Relaxed structures: Ba2In5Al3

Biaxial strain was applied to Ba2In5Al3 in the (001) plane. Positive strain is tensile. The atoms and the rest of the lattice relaxed, so that the only stress is the imposed one.

Ba2In5Al3 (P-4m2), -1.5% biaxial strain in the (001) plane, relaxed in r2SCAN (VASP):
{"group": "P-4m2", "cell": {"a": 4.768, "c": 11.855}, "sites": [["Al", "1d", 0, 0, 0.5], ["Al", "2g", 0, 0.5, 0.6213], ["Ba", "2g", 0, 0.5, 0.2613], ["In", "1a", 0, 0, 0], ["In", "1b", 0.5, 0.5, 0], ["In", "1c", 0.5, 0.5, 0.5], ["In", "2g", 0, 0.5, 0.8525]]}

Ba2In5Al3 (P-4m2), -1.5% biaxial strain in the (001) plane, relaxed in PBEsol (VASP):
{"group": "P-4m2", "cell": {"a": 4.708, "c": 11.772}, "sites": [["Al", "1d", 0, 0, 0.5], ["Al", "2g", 0, 0.5, 0.6223], ["Ba", "2g", 0, 0.5, 0.2616], ["In", "1a", 0, 0, 0], ["In", "1b", 0.5, 0.5, 0], ["In", "1c", 0.5, 0.5, 0.5], ["In", "2g", 0, 0.5, 0.852]]}

Ba2In5Al3 (P-4m2), -0.75% biaxial strain in the (001) plane, relaxed in r2SCAN (VASP):
{"group": "P-4m2", "cell": {"a": 4.804, "c": 11.798}, "sites": [["Al", "1d", 0, 0, 0.5], ["Al", "2g", 0, 0.5, 0.6209], ["Ba", "2g", 0, 0.5, 0.261], ["In", "1a", 0, 0, 0], ["In", "1b", 0.5, 0.5, 0], ["In", "1c", 0.5, 0.5, 0.5], ["In", "2g", 0, 0.5, 0.853]]}

Ba2In5Al3 (P-4m2), -0.75% biaxial strain in the (001) plane, relaxed in PBEsol (VASP):
{"group": "P-4m2", "cell": {"a": 4.744, "c": 11.712}, "sites": [["Al", "1d", 0, 0, 0.5], ["Al", "2g", 0, 0.5, 0.6218], ["Ba", "2g", 0, 0.5, 0.2614], ["In", "1a", 0, 0, 0], ["In", "1b", 0.5, 0.5, 0], ["In", "1c", 0.5, 0.5, 0.5], ["In", "2g", 0, 0.5, 0.8524]]}

Ba2In5Al3 (P-4m2), +0.75% biaxial strain in the (001) plane, relaxed in r2SCAN (VASP):
{"group": "P-4m2", "cell": {"a": 4.877, "c": 11.686}, "sites": [["Al", "1d", 0, 0, 0.5], ["Al", "2g", 0, 0.5, 0.6203], ["Ba", "2g", 0, 0.5, 0.2601], ["In", "1a", 0, 0, 0], ["In", "1b", 0.5, 0.5, 0], ["In", "1c", 0.5, 0.5, 0.5], ["In", "2g", 0, 0.5, 0.8541]]}

Ba2In5Al3 (P-4m2), +0.75% biaxial strain in the (001) plane, relaxed in PBEsol (VASP):
{"group": "P-4m2", "cell": {"a": 4.816, "c": 11.594}, "sites": [["Al", "1d", 0, 0, 0.5], ["Al", "2g", 0, 0.5, 0.6209], ["Ba", "2g", 0, 0.5, 0.2606], ["In", "1a", 0, 0, 0], ["In", "1b", 0.5, 0.5, 0], ["In", "1c", 0.5, 0.5, 0.5], ["In", "2g", 0, 0.5, 0.8535]]}

Ba2In5Al3 (P-4m2), +1.5% biaxial strain in the (001) plane, relaxed in r2SCAN (VASP):
{"group": "P-4m2", "cell": {"a": 4.913, "c": 11.618}, "sites": [["Al", "1d", 0, 0, 0.5], ["Al", "2g", 0, 0.5, 0.62], ["Ba", "2g", 0, 0.5, 0.2594], ["In", "1a", 0, 0, 0], ["In", "1b", 0.5, 0.5, 0], ["In", "1c", 0.5, 0.5, 0.5], ["In", "2g", 0, 0.5, 0.8549]]}

Ba2In5Al3 (P-4m2), +1.5% biaxial strain in the (001) plane, relaxed in PBEsol (VASP):
{"group": "P-4m2", "cell": {"a": 4.852, "c": 11.515}, "sites": [["Al", "1d", 0, 0, 0.5], ["Al", "2g", 0, 0.5, 0.6204], ["Ba", "2g", 0, 0.5, 0.26], ["In", "1a", 0, 0, 0], ["In", "1b", 0.5, 0.5, 0], ["In", "1c", 0.5, 0.5, 0.5], ["In", "2g", 0, 0.5, 0.8544]]}

Ba2In5Al3 (P-4m2), +1.5% biaxial strain in the (001) plane, other dimensions held, relaxed in r2SCAN (VASP):
{"group": "P-4m2", "cell": {"a": 4.913, "c": 11.742}, "sites": [["Al", "1d", 0, 0, 0.5], ["Al", "2g", 0, 0.5, 0.6202], ["Ba", "2g", 0, 0.5, 0.26], ["In", "1a", 0, 0, 0], ["In", "1b", 0.5, 0.5, 0], ["In", "1c", 0.5, 0.5, 0.5], ["In", "2g", 0, 0.5, 0.8544]]}

Ba2In5Al3 (P-4m2), +1.5% biaxial strain in the (001) plane, other dimensions held, relaxed in PBEsol (VASP):
{"group": "P-4m2", "cell": {"a": 4.852, "c": 11.654}, "sites": [["Al", "1d", 0, 0, 0.5], ["Al", "2g", 0, 0.5, 0.6208], ["Ba", "2g", 0, 0.5, 0.2607], ["In", "1a", 0, 0, 0], ["In", "1b", 0.5, 0.5, 0], ["In", "1c", 0.5, 0.5, 0.5], ["In", "2g", 0, 0.5, 0.8538]]}
